Computed properties of La2Ag4CdGa (R-3m)

La2Ag4CdGa was modelled from La2Ag4InGa (R-3m; itself made from CeAg2In by substitution) by replacing In by Pb, then replacing Pb by Cd.

The geometry is from LDA (GPAW, 550 eV cutoff) under symmetry constraints.

Computing times, on virtual CPUs of a shared server
Method | k-points | One run
LDA (GPAW) | 8×8×8 | 9.2 min on 8 CPUs
r2SCAN+rVV10 (VASP) | 8×8×8 | not given
One run is the wall time to compute the 8-atom cell from scratch, at fixed geometry with those k-points, plus any analysis of its bands, orbitals and charges, which differs between methods.

A machine-learned potential finds that this structure, once disturbed, distorts and gains at least 42 meV per atom. The density of states is a broadened average over interpolated bands, and can be 20% or more from the value at the Fermi level itself.

{"space_group": "R-3m (No. 166, hexagonal axes)", "abc_angstrom": [4.975, 4.975, 23.596], "angles": [90, 90, 120], "sites": [["Ga", "3a", 0, 0, 0], ["Ag", "6c", 0, 0, 0.1198], ["Ag", "6c", 0, 0, 0.3779], ["Cd", "3b", 0, 0, 0.5], ["La", "6c", 0, 0, 0.2517]]}

Formation energy (eV/atom): LDA gives −0.265
Volume per atom (Å³): LDA gives 21.07
Density of states at E_F (states/eV per atom): LDA gives 0.54

It has no band gap in LDA. Local-orbital PBE in the program CP2K disagrees on the volume per atom, giving 23.43 Å³. The machine-learned potential PET-MAD-S 1.6 has no result, as it relaxes the crystal to another structure.